Hexagonal Nb4Pd3 from first principles

This crystal was derived from Nb4Cu3 (P6/mmm) by replacing Cu by Pd.

Structure relaxed by r2SCAN in our DFT code. Also run on that structure: RPA@r2SCAN (VASP). Relaxed separately: PBEsol (our DFT code) and the machine-learned potential PET-MAD-S 1.6.

Computing times, on virtual CPUs of a shared AMD EPYC server
Method | k-points | One run
r2SCAN (our DFT code) | 10×10×8 | 60 s on 1 CPU
PBEsol (our DFT code) | 10×10×8 | 38 s on 1 CPU
r2SCAN+D3(BJ)-ATM (our DFT code) | 10×10×8 | 37 s on 1 CPU
RPA@r2SCAN (VASP) | n/a | not given
PET-MAD-S 1.6 | n/a | under 1 s on 1 CPU
One run is the wall time to compute the 7-atom cell from scratch, at fixed geometry with those k-points, plus any analysis of its bands, orbitals and charges, which differs between methods. The RPA's time for a cell covers about twenty starts of its program, on the primitive cell and several k-meshes, which count as one run.

The RPA's numerical error is about 5 meV per atom in a crystal with a clear gap and 15 in one without, or at times three times that, so it doesn't resolve smaller differences. The density of states is a broadened average over interpolated bands, and can be 20% or more from the value at the Fermi level itself.

{"space_group": "P6/mmm (No. 191)", "abc_angstrom": [5.177, 5.177, 5.024], "angles": [90, 90, 120], "sites": [["Pd", "3g", 0, 0.5, 0.5], ["Nb", "2c", 0.3333, 0.6667, 0], ["Nb", "2e", 0, 0, 0.2376]]}

At 0 K, PBEsol finds no imaginary vibration at the zone centre.

Property | r2SCAN | PBEsol | RPA@r2SCAN | PET-MAD-S 1.6
Formation energy (eV/atom) | −0.208 | −0.219 | −0.231 | −0.223
Volume per atom (Å³) | 16.66 | 16.31 | n/a | 16.67
Bulk modulus (GPa) | 206 | 215 | n/a | 191
Density of states at E_F (states/eV per atom) | 0.80 | 0.86 | n/a | n/a
Shear modulus (GPa) | 104 | 108 | n/a | 83
Debye temperature from elasticity (K) | 422 | 429 | n/a | 379
Highest phonon at Γ (cm⁻¹) | n/a | 327 | n/a | 332

It has no band gap in r2SCAN.